Crystal record: WReS2Se2 (Cm)

The starting structure is that of WS2 (R3m), with 1/2 of the S replaced by Se and 1/2 of the W replaced by Re in one ordered arrangement.

r2SCAN+D3(BJ): meta-GGA DFT (VASP), gave the structure
rev-vdW-DF2: plane-wave DFT (VASP), relaxed for itself
LDA: plane-wave DFT (GPAW), relaxed for itself

Computing times, on virtual CPUs of a shared Intel Xeon server
Method | k-points | One run
r2SCAN+D3(BJ) (VASP) | 11×7×11 | not given
rev-vdW-DF2 (VASP) | 11×7×11 | not given
LDA (GPAW) | 11×7×11 | 2.4 min on 8 CPUs
MS-B86bl (VASP) | 11×7×11 | not given
r2SCAN+rVV10 (VASP) | 11×7×11 | not given
One run is the wall time to compute the 6-atom cell from scratch, at fixed geometry with those k-points, plus any analysis of its bands, orbitals and charges, which differs between methods.

The formation energy's elemental references include the S8 molecule. Optical values are for the mean permittivity over polarisations, from direct transitions, broadened by 0.1 eV or more, and lack excitons, local fields and phonons. They have a k-mesh of their own (18×12×18), which can leave them a few per cent off. Free electrons have Gaussian fillings of 0.2 eV here, and an assumed damping of 0.1 eV. In tests on known metals, the reflectance of orange or red light was typically 5 points off, but up to 30 in coloured ones such as copper and gold. In tests on known crystals, the index and extinction at 193 nm were typically 0.1 off, and at times 0.6. The density of states is a broadened average over interpolated bands, and can be 20% or more from the value at the Fermi level itself.

Formation energy (eV/atom): r2SCAN+D3(BJ) gives −0.536, rev-vdW-DF2 gives −0.509, LDA gives −0.577
Volume per atom (Å³): r2SCAN+D3(BJ) gives 19.18, rev-vdW-DF2 gives 19.16, LDA gives 18.14
Reflectance at 589 nm (%): r2SCAN+D3(BJ) gives 32.4, rev-vdW-DF2 gives 36.5
Refractive index at 589 nm: r2SCAN+D3(BJ) gives 3.50, rev-vdW-DF2 gives 3.82
Extinction coefficient at 193 nm: r2SCAN+D3(BJ) gives 2.32, rev-vdW-DF2 gives 2.37
Density of states at E_F (states/eV per atom): r2SCAN+D3(BJ) gives 0.43, rev-vdW-DF2 gives 0.43, LDA gives 0.38

It has no band gap in r2SCAN+D3(BJ), and the states at the Fermi level are mainly Re d and W d.

The crystal is monoclinic (Cm). Its primitive cell in fractional coordinates:
a, b, c = 3.214, 5.604, 6.635 Å; α, β, γ = 96.72°, 104.02°, 90°
S 0.1219 0.3689 0.2439
S 0.3867 0.8009 0.7733
Se 0.8597 0.2952 0.7194
Se 0.628 0.8662 0.2561
W 0.4985 0.4788 0.997
Re 0.9991 0.0213 0.9982